Relaxed structures: AgAlO2

The amount of Pt in AgAlO2 was varied, by putting it in place of one Al atom in cells of 32 and 16 atoms. In each cell the atoms and the lattice relaxed.

AgAlO2 (P63/mmc), relaxed in SCAN0 (VASP):
{"group": "P6_3/mmc", "cell": {"a": 2.861, "c": 12.154}, "sites": [["Ag", "2c", "1/3", "2/3", 0.25], ["Al", "2a", 0, 0, 0], ["O", "4f", "1/3", "2/3", 0.0781]]}

Pt substituting for Al in AgAlO2 (P63/mmc), 12.5% Pt, spin-polarized, relaxed in r2SCAN (our DFT code):
{"group": "P-3m1", "cell": {"a": 5.817, "c": 12.44}, "sites": [["Ag", "2d", "1/3", "2/3", 0.7488], ["Ag", "6i", 0.1676, 0.3351, 0.2532], ["Al", "1b", 0, 0, 0.5], ["Al", "3e", 0, 0.5, 0], ["Al", "3f", 0, 0.5, 0.5], ["O", "2d", "1/3", "2/3", 0.5772], ["O", "2d", "1/3", "2/3", 0.9216], ["O", "6i", 0.1667, 0.3334, 0.424], ["O", "6i", 0.1767, 0.3535, 0.0795], ["Pt", "1a", 0, 0, 0]]}

Pt substituting for Al in AgAlO2 (P63/mmc), 12.5% Pt, spin-polarized, relaxed in PBEsol (VASP):
{"group": "P-3m1", "cell": {"a": 5.818, "c": 12.346}, "sites": [["Ag", "2d", "1/3", "2/3", 0.749], ["Ag", "6i", 0.1676, 0.3353, 0.2531], ["Al", "1b", 0, 0, 0.5], ["Al", "3e", 0, 0.5, 0], ["Al", "3f", 0, 0.5, 0.5], ["O", "2d", "1/3", "2/3", 0.5779], ["O", "2d", "1/3", "2/3", 0.9211], ["O", "6i", 0.1667, 0.3333, 0.4232], ["O", "6i", 0.1765, 0.3531, 0.0807], ["Pt", "1a", 0, 0, 0]]}

Pt substituting for Al in AgAlO2 (P63/mmc), 12.5% Pt, spin-polarized, relaxed in LDA (our DFT code):
{"group": "P-3m1", "cell": {"a": 5.752, "c": 12.219}, "sites": [["Ag", "2d", "1/3", "2/3", 0.749], ["Ag", "6i", 0.1676, 0.3352, 0.253], ["Al", "1b", 0, 0, 0.5], ["Al", "3e", 0, 0.5, 0], ["Al", "3f", 0, 0.5, 0.5], ["O", "2d", "1/3", "2/3", 0.5781], ["O", "2d", "1/3", "2/3", 0.921], ["O", "6i", 0.1667, 0.3333, 0.423], ["O", "6i", 0.1766, 0.3532, 0.0809], ["Pt", "1a", 0, 0, 0]]}

Pt substituting for Al in AgAlO2 (P63/mmc), 12.5% Pt, spin-polarized, relaxed in r2SCAN+rVV10 (our DFT code):
{"group": "P-3m1", "cell": {"a": 5.796, "c": 12.406}, "sites": [["Ag", "2d", "1/3", "2/3", 0.7489], ["Ag", "6i", 0.1675, 0.3349, 0.2531], ["Al", "1b", 0, 0, 0.5], ["Al", "3e", 0, 0.5, 0], ["Al", "3f", 0, 0.5, 0.5], ["O", "2d", "1/3", "2/3", 0.5774], ["O", "2d", "1/3", "2/3", 0.9215], ["O", "6i", 0.1667, 0.3334, 0.4238], ["O", "6i", 0.1769, 0.3538, 0.0799], ["Pt", "1a", 0, 0, 0]]}

Pt substituting for Al in AgAlO2 (P63/mmc), 12.5% Pt, spin-polarized, relaxed in SCAN0 (VASP):
{"group": "P-3m1", "cell": {"a": 5.781, "c": 12.332}, "sites": [["Ag", "2d", "1/3", "2/3", 0.7486], ["Ag", "6i", 0.1679, 0.3358, 0.2535], ["Al", "1b", 0, 0, 0.5], ["Al", "3e", 0, 0.5, 0], ["Al", "3f", 0, 0.5, 0.5], ["O", "2d", "1/3", "2/3", 0.5775], ["O", "2d", "1/3", "2/3", 0.9213], ["O", "6i", 0.1668, 0.3336, 0.4241], ["O", "6i", 0.1761, 0.3521, 0.0793], ["Pt", "1a", 0, 0, 0]]}

Pt substituting for Al in AgAlO2 (P63/mmc), 12.5% Pt, spin-polarized, relaxed in HSE06 (VASP):
{"group": "P-3m1", "cell": {"a": 5.834, "c": 12.404}, "sites": [["Ag", "2d", "1/3", "2/3", 0.7488], ["Ag", "6i", 0.1678, 0.3355, 0.2532], ["Al", "1b", 0, 0, 0.5], ["Al", "3e", 0, 0.5, 0], ["Al", "3f", 0, 0.5, 0.5], ["O", "2d", "1/3", "2/3", 0.5774], ["O", "2d", "1/3", "2/3", 0.9214], ["O", "6i", 0.1667, 0.3334, 0.4239], ["O", "6i", 0.1757, 0.3515, 0.0792], ["Pt", "1a", 0, 0, 0]]}

Pt substituting for Al in AgAlO2 (P63/mmc), 25% Pt, relaxed in r2SCAN (our DFT code):
16
Lattice="2.9315 0 0 -1.4657 2.5387 0 0 0 25.1317" pbc="T T T"
Pt 0 0 0
O 0 1.692 1.199
Ag 0 1.692 3.382
O 0 1.692 5.522
Al 0 0 6.464
O 1.466 0.846 7.406
Ag 1.466 0.846 9.515
O 1.466 0.846 11.624
Al 0 0 12.566
O 0 1.692 13.508
Ag 0 1.692 15.617
O 0 1.692 17.726
Al 0 0 18.668
O 1.466 0.846 19.61
Ag 1.466 0.846 21.75
O 1.466 0.846 23.933

Pt substituting for Al in AgAlO2 (P63/mmc), 25% Pt, relaxed in PBEsol (VASP):
16
Lattice="2.9287 0 0 -1.4643 2.5363 0 0 0 24.9413" pbc="T T T"
Pt 0 0 0
O 0 1.691 1.205
Ag 0 1.691 3.348
O 0 1.691 5.464
Al 0 0 6.409
O 1.464 0.845 7.353
Ag 1.464 0.845 9.44
O 1.464 0.845 11.526
Al 0 0 12.471
O 0 1.691 13.415
Ag 0 1.691 15.502
O 0 1.691 17.588
Al 0 0 18.533
O 1.464 0.845 19.477
Ag 1.464 0.845 21.594
O 1.464 0.845 23.737

Pt substituting for Al in AgAlO2 (P63/mmc), 25% Pt, relaxed in LDA (our DFT code):
16
Lattice="2.8956 0 0 -1.4478 2.5077 0 0 0 24.6815" pbc="T T T"
Pt 0 0 0
O 0 1.672 1.202
Ag 0 1.672 3.312
O 0 1.672 5.404
Al 0 0 6.341
O 1.448 0.836 7.278
Ag 1.448 0.836 9.341
O 1.448 0.836 11.403
Al 0 0 12.341
O 0 1.672 13.278
Ag 0 1.672 15.341
O 0 1.672 17.403
Al 0 0 18.341
O 1.448 0.836 19.278
Ag 1.448 0.836 21.369
O 1.448 0.836 23.479

Pt substituting for Al in AgAlO2 (P63/mmc), 25% Pt, relaxed in r2SCAN+rVV10 (our DFT code):
16
Lattice="2.919 0 0 -1.4595 2.5279 0 0 0 25.0655" pbc="T T T"
Pt 0 0 0
O 0 1.685 1.207
Ag 0 1.685 3.37
O 0 1.685 5.501
Al 0 0 6.443
O 1.459 0.843 7.386
Ag 1.459 0.843 9.488
O 1.459 0.843 11.59
Al 0 0 12.533
O 0 1.685 13.475
Ag 0 1.685 15.577
O 0 1.685 17.68
Al 0 0 18.622
O 1.459 0.843 19.565
Ag 1.459 0.843 21.696
O 1.459 0.843 23.859

Pt substituting for Al in AgAlO2 (P63/mmc), 25% Pt, relaxed in HSE06 (VASP):
16
Lattice="2.9472 0 0 -1.4736 2.5524 0 0 0 25.0069" pbc="T T T"
Pt 0 0 0
O 0 1.702 1.155
Ag 0 1.702 3.355
O 0 1.702 5.488
Al 0 0 6.426
O 1.474 0.851 7.365
Ag 1.474 0.851 9.465
O 1.474 0.851 11.565
Al 0 0 12.503
O 0 1.702 13.442
Ag 0 1.702 15.542
O 0 1.702 17.642
Al 0 0 18.581
O 1.474 0.851 19.518
Ag 1.474 0.851 21.652
O 1.474 0.851 23.852
